Relaxed structures from a DFT study of Hf on Ti's site in TiO2 (I41/amd)

They can include metastable forms and reference structures, such as a clean host or a free molecule. Learned potentials proposed many of the starting structures, and made any amorphous part.

A periodic cell (HfO48Ti23, charge +1, net moment 1 μB), relaxed in DD-RSH-CAM:
72
Lattice="0 0 9.58 -7.5551 7.5551 0 -9.4438 -1.8888 4.79" pbc="T T T"
Ti -3.828 2.842 1.222
Ti -7.545 6.564 1.208
O -9.442 6.631 1.621
O -5.69 2.836 1.653
O -7.551 6.649 3.146
O -7.589 2.788 3.179
O -3.817 2.836 3.216
O -11.334 6.64 3.166
Ti -9.46 3.045 3.512
Ti -5.654 -0.943 3.607
Ti -5.678 2.818 3.628
Ti -9.449 6.696 3.572
O -9.444 0.945 3.762
O -5.679 0.937 4.046
O -1.905 0.975 4.037
O -13.217 4.721 4.024
O -5.703 4.717 4.025
O -9.436 4.809 3.966
O -9.434 -1.008 5.449
O -9.457 2.894 5.45
O -5.653 -0.948 5.571
O -13.246 2.836 5.57
O -5.65 2.826 5.576
O -9.458 6.623 5.558
Hf -9.446 0.942 6.034
Ti -5.615 0.932 6.016
Ti -1.88 0.959 6
Ti -13.22 4.721 5.991
Ti -5.663 4.717 5.99
Ti -9.452 4.767 5.997
O -3.753 0.944 6.441
O -15.11 4.718 6.418
O -11.332 4.733 6.417
O -7.557 4.707 6.411
O -7.475 0.941 6.478
O -11.415 0.955 6.477
O -9.447 4.673 7.936
O -9.442 0.939 8.047
O -5.627 0.933 8.005
O -1.855 0.983 7.967
O -13.221 4.717 7.958
O -5.665 4.684 7.955
Ti -7.52 0.911 8.435
Ti -11.379 0.979 8.432
Ti -3.772 0.96 8.415
Ti -7.552 4.638 8.362
Ti -15.103 4.701 8.386
Ti -11.34 4.744 8.385
O -7.52 -0.957 8.826
O -11.357 2.845 8.826
O -7.529 2.804 8.829
O -3.757 2.84 8.835
O -7.558 6.523 8.754
O -11.287 6.615 8.815
O -7.545 4.708 10.348
O -7.563 0.93 10.384
O -3.802 0.949 10.365
O -11.335 0.958 10.382
O -15.091 4.705 10.353
O -11.361 4.738 10.351
Ti -7.529 -0.969 10.778
Ti -7.56 2.817 10.79
Ti -11.355 2.856 10.776
Ti -11.333 6.615 10.781
O -9.435 -1.034 11.164
O -5.666 -0.949 11.219
O -13.221 2.845 11.219
O -9.452 2.929 11.165
O -7.561 -0.939 12.754
O -11.327 2.821 12.752
Ti -9.431 -1.156 13.092
Ti -13.237 2.833 13.185

A periodic cell (HfO48Ti23, charge +1, net moment 1 μB), relaxed in HSE06:
72
Lattice="0 0 9.58 -7.5551 7.5551 0 -9.4438 -1.8888 4.79" pbc="T T T"
Ti -3.823 2.841 1.187
Ti -7.542 6.556 1.168
O -5.68 2.847 1.619
O -9.437 6.592 1.599
O -7.545 6.612 3.148
O -7.585 2.847 3.157
O -3.86 2.821 3.227
O -11.324 6.657 3.169
Ti -9.48 2.878 3.547
Ti -5.642 -0.951 3.592
Ti -5.751 2.837 3.614
Ti -9.423 6.624 3.557
O -9.436 0.942 3.916
O -5.707 0.94 4.028
O -1.821 0.98 3.991
O -13.215 4.72 4.004
O -5.692 4.722 4.008
O -9.447 4.76 3.96
O -9.442 -1.026 5.509
O -9.456 2.918 5.513
O -9.45 6.638 5.538
O -5.664 -0.945 5.568
O -13.234 2.834 5.569
O -5.687 2.83 5.575
Hf -9.444 0.948 5.944
Ti -5.62 0.934 5.977
Ti -1.87 0.952 5.973
Ti -13.22 4.721 5.981
Ti -5.671 4.72 5.982
Ti -9.455 4.776 5.963
O -3.764 0.937 6.409
O -15.106 4.71 6.396
O -11.338 4.749 6.397
O -7.562 4.751 6.39
O -7.49 0.935 6.516
O -11.398 0.958 6.515
O -1.857 0.916 7.944
O -9.451 4.709 7.939
O -5.581 0.948 8.02
O -13.22 4.716 7.961
O -5.672 4.663 7.959
O -9.443 0.945 8.216
Ti -7.574 4.716 8.35
Ti -3.692 0.944 8.405
Ti -15.112 4.706 8.37
Ti -11.331 4.74 8.371
Ti -7.352 0.93 8.464
Ti -11.533 0.962 8.463
O -7.574 -0.941 8.789
O -11.306 2.829 8.791
O -7.614 2.798 8.783
O -3.724 2.836 8.818
O -11.296 6.61 8.799
O -7.54 6.572 8.75
O -15.104 4.722 10.349
O -11.349 4.722 10.348
O -7.553 4.694 10.331
O -7.464 0.935 10.404
O -3.765 0.947 10.366
O -11.432 0.954 10.402
Ti -7.533 -0.971 10.778
Ti -7.572 2.821 10.765
Ti -11.356 2.855 10.779
Ti -11.328 6.609 10.773
O -5.65 -0.964 11.194
O -9.43 -0.931 11.162
O -9.459 2.834 11.166
O -13.24 2.865 11.194
O -7.54 -0.98 12.739
O -11.344 2.853 12.739
Ti -9.408 -0.977 13.122
Ti -13.245 2.84 13.17

A periodic cell (HfO48Ti23, charge +1, net moment 1 μB), relaxed in DD-RSH-CAM:
72
Lattice="0 0 9.58 -7.5551 7.5551 0 -9.4438 -1.8888 4.79" pbc="T T T"
Ti -3.827 2.843 1.185
Ti -7.545 6.563 1.17
O -5.682 2.847 1.627
O -9.44 6.597 1.608
O -7.582 2.849 3.145
O -7.545 6.624 3.138
O -3.866 2.827 3.217
O -11.327 6.649 3.158
Ti -9.476 2.891 3.535
Ti -5.645 -0.952 3.593
Ti -5.751 2.84 3.615
Ti -9.426 6.627 3.555
O -9.44 0.944 3.911
O -5.704 0.942 4.038
O -1.85 0.98 4.006
O -13.216 4.721 4.015
O -5.695 4.724 4.018
O -9.448 4.769 3.965
O -9.439 -1.025 5.494
O -9.457 2.914 5.492
O -9.445 6.632 5.531
O -5.662 -0.945 5.56
O -13.233 2.834 5.56
O -5.684 2.831 5.565
Hf -9.445 0.943 5.949
Ti -5.619 0.933 5.974
Ti -1.874 0.948 5.971
Ti -13.222 4.722 5.983
Ti -5.672 4.724 5.982
Ti -9.455 4.771 5.96
O -3.765 0.936 6.418
O -15.107 4.707 6.408
O -11.338 4.746 6.406
O -7.562 4.743 6.399
O -7.488 0.937 6.531
O -11.403 0.956 6.532
O -1.857 0.92 7.935
O -9.449 4.699 7.925
O -5.668 4.674 7.949
O -5.572 0.945 8.008
O -13.22 4.717 7.951
O -9.442 0.944 8.23
Ti -7.57 4.71 8.349
Ti -3.689 0.939 8.407
Ti -15.112 4.711 8.372
Ti -11.329 4.734 8.37
Ti -7.334 0.931 8.468
Ti -11.549 0.958 8.468
O -7.557 -0.937 8.803
O -11.324 2.825 8.803
O -7.586 2.796 8.796
O -3.729 2.836 8.828
O -11.295 6.607 8.807
O -7.543 6.562 8.759
O -15.103 4.723 10.34
O -11.347 4.723 10.337
O -7.557 4.702 10.323
O -7.466 0.936 10.395
O -3.766 0.948 10.356
O -11.428 0.953 10.395
Ti -7.533 -0.971 10.778
Ti -7.571 2.829 10.761
Ti -11.355 2.858 10.776
Ti -11.328 6.608 10.771
O -5.651 -0.962 11.205
O -9.432 -0.936 11.172
O -9.459 2.836 11.17
O -13.238 2.859 11.205
O -7.541 -0.977 12.73
O -11.342 2.856 12.729
Ti -9.409 -0.991 13.119
Ti -13.242 2.841 13.171
